Crystal record: Pb2GeSiP4 (I-4)

This crystal was derived from Hg2GeSiP4 (I-4) by replacing Hg by Pb.

Method
r2SCAN: meta-GGA DFT (VASP), gave the structure
HSE06: hybrid DFT (VASP), at the r2SCAN geometry
PBEsol: plane-wave DFT (GPAW), relaxed for itself
PET-OMat-S: machine-learned potential, relaxed for itself

Computing times, on virtual CPUs of a shared Intel Xeon server
Method | k-points | One run
r2SCAN (VASP) | 8×8×8 | not given
r2SCAN (GPAW) | 8×8×8 | 5.5 min on 8 CPUs
PBEsol (GPAW) | 8×8×8 | 4.5 min on 2 CPUs
SCAN (VASP) | 8×8×8 | not given
SCAN+rVV10 (VASP) | 8×8×8 | not given
HSE06 (VASP) | 5×5×5 | not given
PET-OMat-S | n/a | under 1 s on 1 CPU
One run is the wall time to compute the 8-atom cell from scratch, at fixed geometry with those k-points, plus any analysis of its bands, orbitals and charges, which differs between methods.

The cell's proportions changed by 63% as it relaxed. A machine-learned potential finds that this structure, once disturbed, distorts and gains at least 34 meV per atom. Spin-orbit coupling is left out of the properties listed below, though the crystal holds Pb. The formation energy's elemental references include orthorhombic P.

Structure
The crystal is tetragonal (I-4). Its primitive cell in extended XYZ format, in Å:
8
Lattice="-3.3664 3.3664 4.1022 3.3664 -3.3664 4.1022 3.3664 3.3664 -4.1022" pbc="T T T"
Si 0 3.366 2.051
P 1.719 -1.15 5.17
P 2.216 1.648 -1.067
P 1.648 4.517 1.067
P 1.15 1.719 3.035
Ge 0 0 4.102
Pb 0 0 0
Pb 3.366 0 2.051

Properties
Property | Method and value
Band gap (eV) | r2SCAN gives 0.18, HSE06 gives 0.36, PBEsol gives 0.17
Formation energy (eV/atom) | r2SCAN gives 0.003, PBEsol gives 0.042, PET-OMat-S gives 0.033
Volume per atom (Å³) | r2SCAN gives 23.25, PBEsol gives 22.36, PET-OMat-S gives 24.05

Stability
At 0 K, PET-OMat-S finds it unstable against strain.